Relaxed structures: SnGeSi4

In SnGeSi4, every Sn atom was replaced by C or Pb. Each began in the structure of SnGeSi4, and the atoms and the lattice relaxed within its symmetry.

SnGeSi4 (P3m1), relaxed in PBEsol (our DFT code):
{"group": "P3m1", "cell": {"a": 3.994, "c": 9.834}, "sites": [["Ge", "1b", "1/3", "2/3", 0.9251], ["Si", "1a", 0, 0, 0.2435], ["Si", "1a", 0, 0, 0.4815], ["Si", "1b", "1/3", "2/3", 0.1702], ["Si", "1c", "2/3", "1/3", 0.8463], ["Sn", "1c", "2/3", "1/3", 0.5834]]}

SnGeSi4 (P3m1), relaxed in LDA (SIESTA):
{"group": "P3m1", "cell": {"a": 3.982, "c": 9.797}, "sites": [["Ge", "1b", "1/3", "2/3", 0.925], ["Si", "1a", 0, 0, 0.2436], ["Si", "1a", 0, 0, 0.4819], ["Si", "1b", "1/3", "2/3", 0.1704], ["Si", "1c", "2/3", "1/3", 0.846], ["Sn", "1c", "2/3", "1/3", 0.5832]]}

CGeSi4 (P3m1), relaxed in r2SCAN (our DFT code):
{"group": "P3m1", "cell": {"a": 3.629, "c": 9.007}, "sites": [["C", "1c", "2/3", "1/3", 0.5877], ["Ge", "1b", "1/3", "2/3", 0.9044], ["Si", "1a", 0, 0, 0.2655], ["Si", "1a", 0, 0, 0.5256], ["Si", "1b", "1/3", "2/3", 0.1678], ["Si", "1c", "2/3", "1/3", 0.7991]]}

PbGeSi4 (P3m1), relaxed in r2SCAN (our DFT code):
{"group": "P3m1", "cell": {"a": 4.035, "c": 9.967}, "sites": [["Ge", "1b", "1/3", "2/3", 0.9272], ["Pb", "1c", "2/3", "1/3", 0.5843], ["Si", "1a", 0, 0, 0.2417], ["Si", "1a", 0, 0, 0.4763], ["Si", "1b", "1/3", "2/3", 0.1697], ["Si", "1c", "2/3", "1/3", 0.8508]]}

PbGeSi4 (P3m1), relaxed in PBEsol (our DFT code):
{"group": "P3m1", "cell": {"a": 4.023, "c": 9.95}, "sites": [["Ge", "1b", "1/3", "2/3", 0.9274], ["Pb", "1c", "2/3", "1/3", 0.5855], ["Si", "1a", 0, 0, 0.2404], ["Si", "1a", 0, 0, 0.475], ["Si", "1b", "1/3", "2/3", 0.17], ["Si", "1c", "2/3", "1/3", 0.8517]]}

PbGeSi4 (P3m1), relaxed in LDA (SIESTA):
{"group": "P3m1", "cell": {"a": 4.013, "c": 9.915}, "sites": [["Ge", "1b", "1/3", "2/3", 0.9273], ["Pb", "1c", "2/3", "1/3", 0.5852], ["Si", "1a", 0, 0, 0.2405], ["Si", "1a", 0, 0, 0.4754], ["Si", "1b", "1/3", "2/3", 0.1702], ["Si", "1c", "2/3", "1/3", 0.8514]]}
